Relaxed structures: LaY3Ag2

In LaY3Ag2, one Y atom in 12 (8-fold site) was replaced by Ca or Er. All runs used one cell of 24 atoms, in which the atoms and the lattice relaxed.

LaY3Ag2 (P4/mmm), relaxed in r2SCAN (VASP):
{"group": "P4/mmm", "cell": {"a": 3.629, "c": 12.665}, "sites": [["Ag", "2g", 0, 0, 0.3548], ["La", "1a", 0, 0, 0], ["Y", "1d", 0.5, 0.5, 0.5], ["Y", "2h", 0.5, 0.5, 0.2154]]}

LaY3Ag2 (P4/mmm), relaxed in optPBE-vdW (VASP):
{"group": "P4/mmm", "cell": {"a": 3.648, "c": 12.503}, "sites": [["Ag", "2g", 0, 0, 0.3533], ["La", "1a", 0, 0, 0], ["Y", "1d", 0.5, 0.5, 0.5], ["Y", "2h", 0.5, 0.5, 0.2099]]}

Ca substituting for Y (8-fold site) in LaY3Ag2 (P4/mmm), 1 in 12, relaxed in r2SCAN (VASP):
{"group": "I4/mmm", "cell": {"a": 7.266, "c": 25.396}, "sites": [["Ag", "16m", 0.2439, 0.2439, 0.0739], ["Ca", "2b", 0, 0, 0.5], ["La", "8f", 0.25, 0.25, 0.25], ["Y", "2a", 0, 0, 0], ["Y", "4c", 0, 0.5, 0], ["Y", "4e", 0, 0, 0.1433], ["Y", "4e", 0, 0, 0.3588], ["Y", "8g", 0, 0.5, 0.1421]]}

Ca substituting for Y (8-fold site) in LaY3Ag2 (P4/mmm), 1 in 12, relaxed in PBEsol (VASP):
{"group": "I4/mmm", "cell": {"a": 7.174, "c": 24.56}, "sites": [["Ag", "16m", 0.244, 0.244, 0.0751], ["Ca", "2b", 0, 0, 0.5], ["La", "8f", 0.25, 0.25, 0.25], ["Y", "2a", 0, 0, 0], ["Y", "4c", 0, 0.5, 0], ["Y", "4e", 0, 0, 0.1465], ["Y", "4e", 0, 0, 0.3556], ["Y", "8g", 0, 0.5, 0.1452]]}

Ca substituting for Y (8-fold site) in LaY3Ag2 (P4/mmm), 1 in 12, relaxed in optPBE-vdW (VASP):
{"group": "I4/mmm", "cell": {"a": 7.31, "c": 25.025}, "sites": [["Ag", "16m", 0.2456, 0.2456, 0.0746], ["Ca", "2b", 0, 0, 0.5], ["La", "8f", 0.25, 0.25, 0.25], ["Y", "2a", 0, 0, 0], ["Y", "4c", 0, 0.5, 0], ["Y", "4e", 0, 0, 0.1457], ["Y", "4e", 0, 0, 0.3554], ["Y", "8g", 0, 0.5, 0.1448]]}
